Relaxed structures: Sc4Ir3Ni

In Sc4Ir3Ni, one Ir atom in 12 (site 1 of 2) was replaced by Fe, Co or Ru. All runs used one cell of 32 atoms, in which the atoms and the lattice relaxed.

Sc4Ir3Ni (I4/mmm), relaxed in r2SCAN:
{"group": "I4/mmm", "cell": {"a": 4.482, "c": 13.034}, "sites": [["Ir", "2b", 0, 0, 0.5], ["Ir", "4e", 0, 0, 0.2494], ["Ni", "2a", 0, 0, 0], ["Sc", "8g", 0, 0.5, 0.1236]]}

Sc4Ir3Ni (I4/mmm), relaxed in PBEsol:
{"group": "I4/mmm", "cell": {"a": 4.446, "c": 12.959}, "sites": [["Ir", "2b", 0, 0, 0.5], ["Ir", "4e", 0, 0, 0.2495], ["Ni", "2a", 0, 0, 0], ["Sc", "8g", 0, 0.5, 0.1235]]}

Sc4Ir3Ni (I4/mmm), relaxed in HSE06:
{"group": "I4/mmm", "cell": {"a": 4.472, "c": 13.057}, "sites": [["Ir", "2b", 0, 0, 0.5], ["Ir", "4e", 0, 0, 0.25], ["Ni", "2a", 0, 0, 0], ["Sc", "8g", 0, 0.5, 0.1238]]}

Sc4Ir3Ni (I4/mmm), relaxed in HSE12:
{"group": "I4/mmm", "cell": {"a": 4.468, "c": 13.041}, "sites": [["Ir", "2b", 0, 0, 0.5], ["Ir", "4e", 0, 0, 0.2502], ["Ni", "2a", 0, 0, 0], ["Sc", "8g", 0, 0.5, 0.1239]]}

Fe substituting for Ir (site 1 of 2) in Sc4Ir3Ni (I4/mmm), 1 in 12, relaxed in r2SCAN:
{"group": "I4/mmm", "cell": {"a": 6.332, "c": 25.938}, "sites": [["Fe", "2b", 0, 0, 0.5], ["Ir", "2a", 0, 0, 0], ["Ir", "4d", 0, 0.5, 0.25], ["Ir", "4e", 0, 0, 0.1247], ["Ir", "4e", 0, 0, 0.3752], ["Ir", "8g", 0, 0.5, 0.1244], ["Ni", "4c", 0, 0.5, 0], ["Ni", "4e", 0, 0, 0.2507], ["Sc", "16m", 0.2477, 0.2477, 0.4391], ["Sc", "16m", 0.2496, 0.2496, 0.1878]]}

Fe substituting for Ir (site 1 of 2) in Sc4Ir3Ni (I4/mmm), 1 in 12, relaxed in PBEsol:
{"group": "I4/mmm", "cell": {"a": 6.281, "c": 25.773}, "sites": [["Fe", "2b", 0, 0, 0.5], ["Ir", "2a", 0, 0, 0], ["Ir", "4d", 0, 0.5, 0.25], ["Ir", "4e", 0, 0, 0.1245], ["Ir", "4e", 0, 0, 0.3752], ["Ir", "8g", 0, 0.5, 0.1244], ["Ni", "4c", 0, 0.5, 0], ["Ni", "4e", 0, 0, 0.2506], ["Sc", "16m", 0.2472, 0.2472, 0.4393], ["Sc", "16m", 0.2495, 0.2495, 0.1878]]}

Fe substituting for Ir (site 1 of 2) in Sc4Ir3Ni (I4/mmm), 1 in 12, relaxed in HSE06:
{"group": "I4/mmm", "cell": {"a": 6.327, "c": 25.924}, "sites": [["Fe", "2b", 0, 0, 0.5], ["Ir", "2a", 0, 0, 0], ["Ir", "4d", 0, 0.5, 0.25], ["Ir", "4e", 0, 0, 0.1245], ["Ir", "4e", 0, 0, 0.3754], ["Ir", "8g", 0, 0.5, 0.1248], ["Ni", "4c", 0, 0.5, 0], ["Ni", "4e", 0, 0, 0.2508], ["Sc", "16m", 0.2481, 0.2481, 0.4389], ["Sc", "16m", 0.2496, 0.2496, 0.1878]]}

Co substituting for Ir (site 1 of 2) in Sc4Ir3Ni (I4/mmm), 1 in 12, relaxed in r2SCAN:
{"group": "I4/mmm", "cell": {"a": 6.328, "c": 25.991}, "sites": [["Co", "2b", 0, 0, 0.5], ["Ir", "2a", 0, 0, 0], ["Ir", "4d", 0, 0.5, 0.25], ["Ir", "4e", 0, 0, 0.1245], ["Ir", "4e", 0, 0, 0.3753], ["Ir", "8g", 0, 0.5, 0.1242], ["Ni", "4c", 0, 0.5, 0], ["Ni", "4e", 0, 0, 0.2501], ["Sc", "16m", 0.2481, 0.2481, 0.4389], ["Sc", "16m", 0.2497, 0.2497, 0.1879]]}

Co substituting for Ir (site 1 of 2) in Sc4Ir3Ni (I4/mmm), 1 in 12, relaxed in PBEsol:
{"group": "I4/mmm", "cell": {"a": 6.277, "c": 25.836}, "sites": [["Co", "2b", 0, 0, 0.5], ["Ir", "2a", 0, 0, 0], ["Ir", "4d", 0, 0.5, 0.25], ["Ir", "4e", 0, 0, 0.1243], ["Ir", "4e", 0, 0, 0.3752], ["Ir", "8g", 0, 0.5, 0.1243], ["Ni", "4c", 0, 0.5, 0], ["Ni", "4e", 0, 0, 0.25], ["Sc", "16m", 0.2479, 0.2479, 0.4391], ["Sc", "16m", 0.2496, 0.2496, 0.188]]}

Co substituting for Ir (site 1 of 2) in Sc4Ir3Ni (I4/mmm), 1 in 12, relaxed in HSE06:
{"group": "I4/mmm", "cell": {"a": 6.316, "c": 26.016}, "sites": [["Co", "2b", 0, 0, 0.5], ["Ir", "2a", 0, 0, 0], ["Ir", "4d", 0, 0.5, 0.25], ["Ir", "4e", 0, 0, 0.1241], ["Ir", "4e", 0, 0, 0.3757], ["Ir", "8g", 0, 0.5, 0.1245], ["Ni", "4c", 0, 0.5, 0], ["Ni", "4e", 0, 0, 0.2502], ["Sc", "16m", 0.2484, 0.2484, 0.4388], ["Sc", "16m", 0.2497, 0.2497, 0.1878]]}

Ru substituting for Ir (site 1 of 2) in Sc4Ir3Ni (I4/mmm), 1 in 12, relaxed in r2SCAN:
{"group": "I4/mmm", "cell": {"a": 6.34, "c": 26.007}, "sites": [["Ir", "2a", 0, 0, 0], ["Ir", "4d", 0, 0.5, 0.25], ["Ir", "4e", 0, 0, 0.1253], ["Ir", "4e", 0, 0, 0.3749], ["Ir", "8g", 0, 0.5, 0.1247], ["Ni", "4c", 0, 0.5, 0], ["Ni", "4e", 0, 0, 0.2504], ["Ru", "2b", 0, 0, 0.5], ["Sc", "16m", 0.2493, 0.2493, 0.4385], ["Sc", "16m", 0.2499, 0.2499, 0.1881]]}

Ru substituting for Ir (site 1 of 2) in Sc4Ir3Ni (I4/mmm), 1 in 12, relaxed in PBEsol:
{"group": "I4/mmm", "cell": {"a": 6.29, "c": 25.846}, "sites": [["Ir", "2a", 0, 0, 0], ["Ir", "4d", 0, 0.5, 0.25], ["Ir", "4e", 0, 0, 0.1252], ["Ir", "4e", 0, 0, 0.375], ["Ir", "8g", 0, 0.5, 0.1248], ["Ni", "4c", 0, 0.5, 0], ["Ni", "4e", 0, 0, 0.2504], ["Ru", "2b", 0, 0, 0.5], ["Sc", "16m", 0.2493, 0.2493, 0.4386], ["Sc", "16m", 0.2498, 0.2498, 0.1881]]}

Ru substituting for Ir (site 1 of 2) in Sc4Ir3Ni (I4/mmm), 1 in 12, relaxed in HSE06:
{"group": "I4/mmm", "cell": {"a": 6.327, "c": 26.034}, "sites": [["Ir", "2a", 0, 0, 0], ["Ir", "4d", 0, 0.5, 0.25], ["Ir", "4e", 0, 0, 0.125], ["Ir", "4e", 0, 0, 0.3751], ["Ir", "8g", 0, 0.5, 0.1251], ["Ni", "4c", 0, 0.5, 0], ["Ni", "4e", 0, 0, 0.2505], ["Ru", "2b", 0, 0, 0.5], ["Sc", "16m", 0.2492, 0.2492, 0.4383], ["Sc", "16m", 0.2498, 0.2498, 0.188]]}

Ru substituting for Ir (site 1 of 2) in Sc4Ir3Ni (I4/mmm), 1 in 12, relaxed in HSE12:
{"group": "I4/mmm", "cell": {"a": 6.321, "c": 26.002}, "sites": [["Ir", "2a", 0, 0, 0], ["Ir", "4d", 0, 0.5, 0.25], ["Ir", "4e", 0, 0, 0.125], ["Ir", "4e", 0, 0, 0.375], ["Ir", "8g", 0, 0.5, 0.1252], ["Ni", "4c", 0, 0.5, 0], ["Ni", "4e", 0, 0, 0.2506], ["Ru", "2b", 0, 0, 0.5], ["Sc", "16m", 0.2492, 0.2492, 0.4382], ["Sc", "16m", 0.2498, 0.2498, 0.1881]]}
